Crystal record: Ca5Sc3 (Cmmm)

This crystal was modelled from Mg5Sc3 (Cmmm) by replacing Mg by Ca.

How was it computed?
The geometry is from PBEsol (420 eV cutoff) under symmetry constraints.

Computing times, on virtual CPUs of a shared AMD EPYC server
Method | k-points | One run
PBEsol | 7×7×8 | 80 s on 1 CPU
One run is the wall time to compute the 8-atom cell from scratch, at fixed geometry with those k-points, plus any analysis of its bands, orbitals and charges, which differs between methods.

The density of states is a broadened average over interpolated bands, and can be 20% or more from the value at the Fermi level itself.

Where are the atoms?
The crystal is orthorhombic (Cmmm). Its primitive cell in JSON:
{"lattice_angstrom": [[4.1434, -5.5871, 0.0], [4.1434, 5.5871, 0.0], [0.0, 0.0, 5.5631]], "species": ["Ca", "Ca", "Ca", "Ca", "Ca", "Sc", "Sc", "Sc"], "fractional": [[0.5, 0.5, 0.0], [0.0, 0.5, 0.0], [0.5, 0.0, 0.0], [0.2408, 0.2408, 0.5], [0.7592, 0.7592, 0.5], [0.0, 0.0, 0.0], [0.756, 0.244, 0.5], [0.244, 0.756, 0.5]]}

What does the calculation predict?
Formation energy (eV/atom): PBEsol gives 0.264
Volume per atom (Å³): PBEsol gives 32.20
Bulk modulus (GPa): PBEsol gives 26
Density of states at E_F (states/eV per atom): PBEsol gives 1.96
Shear modulus (GPa): PBEsol gives 7
Debye temperature from elasticity (K): PBEsol gives 194
Highest phonon at Γ (cm⁻¹): PBEsol gives 204

It has no band gap in PBEsol. r2SCAN in a DFT program has no result, as its relaxation didn't settle in 14 steps. The hybrid HSE06 in a DFT program has no result, as its relaxation didn't settle in 14 steps.

What is known of its stability?
At 0 K, PBEsol finds no imaginary vibration at the zone centre. In PBEsol it is unstable against its elements.